Relaxed structures: Ba2SnTiO6

Hydrostatic pressure was applied to Ba2SnTiO6. The atoms and the lattice relaxed at each pressure.

Ba2SnTiO6 (P4/mmm), unstable to distortion according to a learned potential, relaxed in MS2 (VASP):
{"group": "P4/mmm", "cell": {"a": 4.066, "c": 8.109}, "sites": [["Ba", "2h", 0.5, 0.5, 0.2568], ["O", "2e", 0, 0.5, 0.5], ["O", "2f", 0, 0.5, 0], ["O", "2g", 0, 0, 0.2584], ["Sn", "1a", 0, 0, 0], ["Ti", "1b", 0, 0, 0.5]]}

Ba2SnTiO6 (P4/mmm), at 2 GPa, relaxed in r2SCAN (VASP):
{"group": "P4/mmm", "cell": {"a": 4.058, "c": 8.084}, "sites": [["Ba", "2h", 0.5, 0.5, 0.2571], ["O", "2e", 0, 0.5, 0.5], ["O", "2f", 0, 0.5, 0], ["O", "2g", 0, 0, 0.2588], ["Sn", "1a", 0, 0, 0], ["Ti", "1b", 0, 0, 0.5]]}

Ba2SnTiO6 (P4/mmm), at 2 GPa, relaxed in PBEsol (VASP):
{"group": "P4/mmm", "cell": {"a": 4.04, "c": 8.045}, "sites": [["Ba", "2h", 0.5, 0.5, 0.2578], ["O", "2e", 0, 0.5, 0.5], ["O", "2f", 0, 0.5, 0], ["O", "2g", 0, 0, 0.2595], ["Sn", "1a", 0, 0, 0], ["Ti", "1b", 0, 0, 0.5]]}

Ba2SnTiO6 (P4/mmm), at 2 GPa, relaxed in MS2 (VASP):
{"group": "P4/mmm", "cell": {"a": 4.05, "c": 8.079}, "sites": [["Ba", "2h", 0.5, 0.5, 0.2567], ["O", "2e", 0, 0.5, 0.5], ["O", "2f", 0, 0.5, 0], ["O", "2g", 0, 0, 0.2584], ["Sn", "1a", 0, 0, 0], ["Ti", "1b", 0, 0, 0.5]]}

Ba2SnTiO6 (P4/mmm), at 4 GPa, relaxed in r2SCAN (VASP):
{"group": "P4/mmm", "cell": {"a": 4.043, "c": 8.055}, "sites": [["Ba", "2h", 0.5, 0.5, 0.257], ["O", "2e", 0, 0.5, 0.5], ["O", "2f", 0, 0.5, 0], ["O", "2g", 0, 0, 0.2587], ["Sn", "1a", 0, 0, 0], ["Ti", "1b", 0, 0, 0.5]]}

Ba2SnTiO6 (P4/mmm), at 4 GPa, relaxed in PBEsol (VASP):
{"group": "P4/mmm", "cell": {"a": 4.025, "c": 8.015}, "sites": [["Ba", "2h", 0.5, 0.5, 0.2577], ["O", "2e", 0, 0.5, 0.5], ["O", "2f", 0, 0.5, 0], ["O", "2g", 0, 0, 0.2594], ["Sn", "1a", 0, 0, 0], ["Ti", "1b", 0, 0, 0.5]]}

Ba2SnTiO6 (P4/mmm), at 4 GPa, relaxed in MS2 (VASP):
{"group": "P4/mmm", "cell": {"a": 4.035, "c": 8.05}, "sites": [["Ba", "2h", 0.5, 0.5, 0.2566], ["O", "2e", 0, 0.5, 0.5], ["O", "2f", 0, 0.5, 0], ["O", "2g", 0, 0, 0.2583], ["Sn", "1a", 0, 0, 0], ["Ti", "1b", 0, 0, 0.5]]}

Ba2SnTiO6 (P4/mmm), at 6 GPa, relaxed in r2SCAN (VASP):
{"group": "P4/mmm", "cell": {"a": 4.029, "c": 8.027}, "sites": [["Ba", "2h", 0.5, 0.5, 0.2569], ["O", "2e", 0, 0.5, 0.5], ["O", "2f", 0, 0.5, 0], ["O", "2g", 0, 0, 0.2586], ["Sn", "1a", 0, 0, 0], ["Ti", "1b", 0, 0, 0.5]]}

Ba2SnTiO6 (P4/mmm), at 6 GPa, relaxed in PBEsol (VASP):
{"group": "P4/mmm", "cell": {"a": 4.011, "c": 7.987}, "sites": [["Ba", "2h", 0.5, 0.5, 0.2575], ["O", "2e", 0, 0.5, 0.5], ["O", "2f", 0, 0.5, 0], ["O", "2g", 0, 0, 0.2593], ["Sn", "1a", 0, 0, 0], ["Ti", "1b", 0, 0, 0.5]]}

Ba2SnTiO6 (P4/mmm), at 6 GPa, relaxed in MS2 (VASP):
{"group": "P4/mmm", "cell": {"a": 4.02, "c": 8.023}, "sites": [["Ba", "2h", 0.5, 0.5, 0.2565], ["O", "2e", 0, 0.5, 0.5], ["O", "2f", 0, 0.5, 0], ["O", "2g", 0, 0, 0.2582], ["Sn", "1a", 0, 0, 0], ["Ti", "1b", 0, 0, 0.5]]}
